Relaxed structures: HfPdSn

Hydrostatic pressure was applied to HfPdSn. The atoms and the lattice relaxed at each pressure.

HfPdSn (F-43m), relaxed in BEEF-vdW (VASP):
{"group": "F-43m", "cell": {"a": 6.384}, "sites": [["Hf", "4a", 0, 0, 0], ["Pd", "4c", 0.25, 0.25, 0.25], ["Sn", "4b", 0, 0, 0.5]]}

HfPdSn (F-43m), at 0.5 GPa, relaxed in r2SCAN (VASP):
{"group": "F-43m", "cell": {"a": 6.31}, "sites": [["Hf", "4a", 0, 0, 0], ["Pd", "4c", 0.25, 0.25, 0.25], ["Sn", "4b", 0, 0, 0.5]]}

HfPdSn (F-43m), at 0.5 GPa, relaxed in PBEsol (Quantum ESPRESSO):
{"group": "F-43m", "cell": {"a": 6.284}, "sites": [["Hf", "4a", 0, 0, 0], ["Pd", "4c", 0.25, 0.25, 0.25], ["Sn", "4b", 0, 0, 0.5]]}

HfPdSn (F-43m), at 0.5 GPa, relaxed in BEEF-vdW (VASP):
{"group": "F-43m", "cell": {"a": 6.375}, "sites": [["Hf", "4a", 0, 0, 0], ["Pd", "4c", 0.25, 0.25, 0.25], ["Sn", "4b", 0, 0, 0.5]]}

HfPdSn (F-43m), at 1 GPa, relaxed in r2SCAN (VASP):
{"group": "F-43m", "cell": {"a": 6.303}, "sites": [["Hf", "4a", 0, 0, 0], ["Pd", "4c", 0.25, 0.25, 0.25], ["Sn", "4b", 0, 0, 0.5]]}

HfPdSn (F-43m), at 1 GPa, relaxed in PBEsol (Quantum ESPRESSO):
{"group": "F-43m", "cell": {"a": 6.277}, "sites": [["Hf", "4a", 0, 0, 0], ["Pd", "4c", 0.25, 0.25, 0.25], ["Sn", "4b", 0, 0, 0.5]]}

HfPdSn (F-43m), at 1 GPa, relaxed in BEEF-vdW (VASP):
{"group": "F-43m", "cell": {"a": 6.367}, "sites": [["Hf", "4a", 0, 0, 0], ["Pd", "4c", 0.25, 0.25, 0.25], ["Sn", "4b", 0, 0, 0.5]]}

HfPdSn (F-43m), at 1.5 GPa, relaxed in r2SCAN (VASP):
{"group": "F-43m", "cell": {"a": 6.296}, "sites": [["Hf", "4a", 0, 0, 0], ["Pd", "4c", 0.25, 0.25, 0.25], ["Sn", "4b", 0, 0, 0.5]]}

HfPdSn (F-43m), at 1.5 GPa, relaxed in PBEsol (Quantum ESPRESSO):
{"group": "F-43m", "cell": {"a": 6.269}, "sites": [["Hf", "4a", 0, 0, 0], ["Pd", "4c", 0.25, 0.25, 0.25], ["Sn", "4b", 0, 0, 0.5]]}

HfPdSn (F-43m), at 1.5 GPa, relaxed in BEEF-vdW (VASP):
{"group": "F-43m", "cell": {"a": 6.358}, "sites": [["Hf", "4a", 0, 0, 0], ["Pd", "4c", 0.25, 0.25, 0.25], ["Sn", "4b", 0, 0, 0.5]]}
